Trigonal Li2Cr3NbO8 from first principles

This crystal was derived from Li2Ti3NbO8 (R-3m) by replacing Ti by Cr.

Method
Structure relaxed by PBE in the program VASP. Relaxed separately: the machine-learned potential MACE-MPA-0.

Computing times, on virtual CPUs of a shared server
Method | k-points | One run
PBE (VASP) | 7×7×7 | 2.4 min on 12 CPUs
MACE-MPA-0 | n/a | under 1 s on 1 CPU
One run is the wall time to compute the 14-atom cell from scratch, at fixed geometry with those k-points, plus any analysis of its bands, orbitals and charges, which differs between methods.

Bulk Li2Cr3NbO8 was computed with parallel spins. At its relaxed geometry under PBE, one antiparallel start ends about 40 meV per magnetic atom lower, so the moment, gap and stability given are not the ground state's.

Properties
Property | Method and value
Band gap (eV) | PBE gives 0.32
Formation energy (eV/atom) | PBE gives −2.220
Spin moment per atom (μB) | PBE gives 0.64
Volume per atom (Å³) | PBE gives 10.73, MACE-MPA-0 gives 11.04
Bulk modulus (GPa) | MACE-MPA-0 gives 104
Harmonic-mean electron mass (m_e) | PBE gives 0.927
Harmonic-mean hole mass (m_e) | PBE gives 2.24

In PBE the valence edge is mainly Cr d and O p; the conduction edge is mainly Cr d and Nb d.

Stability
At 0 K, MACE-MPA-0 finds no imaginary vibration at the zone centre.

Structure
Trigonal, R-3m (No. 166, hexagonal axes), with a = 5.972 Å, c = 14.590 Å
Li 6c (0, 0, 0.1274)
O 6c (0, 0, 0.2653), 18h (0.1819, 0.3638, 0.0806)
Cr 9e (0, 1/2, 0)
Nb 3b (0, 0, 1/2)

Li has 4 O at 2.00 to 2.01 Å; Nb has 6 O at 2.01 Å; Cr has 6 O at 1.99 to 2.03 Å.